Relaxed structures: Ti2VMn2Zn3

Biaxial strain was applied to Ti2VMn2Zn3 in the (001) plane. Positive strain is tensile. Indices refer to the conventional cell of the ordered crystal (Amm2). On the tetragonal axes of the simpler crystal in which V and Zn aren't told apart, (001) is of the type {001}. The atoms and the rest of the lattice relaxed, so that the only stress is the imposed one.

Ti2VMn2Zn3 (Amm2), +1% biaxial strain in the (001) plane, spin-polarized, relaxed in PBEsol (VASP) (doubtful):
{"group": "Amm2", "cell": {"a": 2.995, "b": 5.9, "c": 12.354}, "sites": [["Mn", "4d", 0, 0.2338, 0.4949], ["Ti", "4d", 0, 0.2454, 0.2533], ["V", "2b", 0.5, 0, 0.3875], ["Zn", "2b", 0.5, 0, 0.1105], ["Zn", "2b", 0.5, 0, 0.6168], ["Zn", "2b", 0.5, 0, 0.8889]]}

Ti2VMn2Zn3 (Amm2), +2% biaxial strain in the (001) plane, spin-polarized, relaxed in PBEsol (VASP) (doubtful):
{"group": "Amm2", "cell": {"a": 3.025, "b": 5.959, "c": 12.177}, "sites": [["Mn", "4d", 0, 0.2333, 0.4951], ["Ti", "4d", 0, 0.2457, 0.253], ["V", "2b", 0.5, 0, 0.3864], ["Zn", "2b", 0.5, 0, 0.1112], ["Zn", "2b", 0.5, 0, 0.6172], ["Zn", "2b", 0.5, 0, 0.889]]}

Ti2VMn2Zn3 (Amm2), +3% biaxial strain in the (001) plane, spin-polarized, relaxed in PBEsol (VASP) (doubtful):
{"group": "Amm2", "cell": {"a": 3.054, "b": 6.017, "c": 12.011}, "sites": [["Mn", "4d", 0, 0.233, 0.4953], ["Ti", "4d", 0, 0.2458, 0.2527], ["V", "2b", 0.5, 0, 0.3855], ["Zn", "2b", 0.5, 0, 0.112], ["Zn", "2b", 0.5, 0, 0.6175], ["Zn", "2b", 0.5, 0, 0.889]]}

Ti2VMn2Zn3 (Amm2), +3% biaxial strain in the (001) plane, other dimensions held, spin-polarized, relaxed in PBEsol (VASP) (doubtful):
{"group": "Amm2", "cell": {"a": 3.054, "b": 6.017, "c": 12.539}, "sites": [["Mn", "4d", 0, 0.2333, 0.4948], ["Ti", "4d", 0, 0.2444, 0.2533], ["V", "2b", 0.5, 0, 0.3877], ["Zn", "2b", 0.5, 0, 0.1108], ["Zn", "2b", 0.5, 0, 0.6167], ["Zn", "2b", 0.5, 0, 0.8886]]}
